Relaxed structures: AuBiSe2

In AuBiSe2, every Au atom was replaced by Cu or Ag. Each began in the structure of AuBiSe2, and the atoms and the lattice relaxed within its symmetry.

AuBiSe2 (P3m1), unstable to distortion according to a learned potential, relaxed in PBE+D3(BJ) (VASP):
{"group": "P3m1", "cell": {"a": 4.333, "c": 7.077}, "sites": [["Au", "1a", 0, 0, 0.892], ["Bi", "1b", "1/3", "2/3", 0.5505], ["Se", "1a", 0, 0, 0.3484], ["Se", "1b", "1/3", "2/3", 0.959]]}

CuBiSe2 (P3m1), unstable to distortion according to a learned potential, relaxed in PBE+D3(BJ) (VASP):
{"group": "P3m1", "cell": {"a": 4.079, "c": 7.315}, "sites": [["Bi", "1b", "1/3", "2/3", 0.5369], ["Cu", "1a", 0, 0, 0.9759], ["Se", "1a", 0, 0, 0.3108], ["Se", "1b", "1/3", "2/3", 0.9264]]}

AgBiSe2 (P3m1), unstable to distortion according to a learned potential, relaxed in PBE+D3(BJ) (VASP):
{"group": "P3m1", "cell": {"a": 4.76, "c": 6.278}, "sites": [["Ag", "1a", 0, 0, 0.9646], ["Bi", "1b", "1/3", "2/3", 0.4844], ["Se", "1a", 0, 0, 0.3937], ["Se", "1b", "1/3", "2/3", 0.9074]]}

AgBiSe2 (P3m1), held on the lattice of AuBiSe2, relaxed in PBE+D3(BJ) (VASP):
{"group": "P3m1", "cell": {"a": 4.333, "c": 7.077}, "sites": [["Ag", "1a", 0, 0, 0.9676], ["Bi", "1b", "1/3", "2/3", 0.5291], ["Se", "1a", 0, 0, 0.3412], ["Se", "1b", "1/3", "2/3", 0.9121]]}
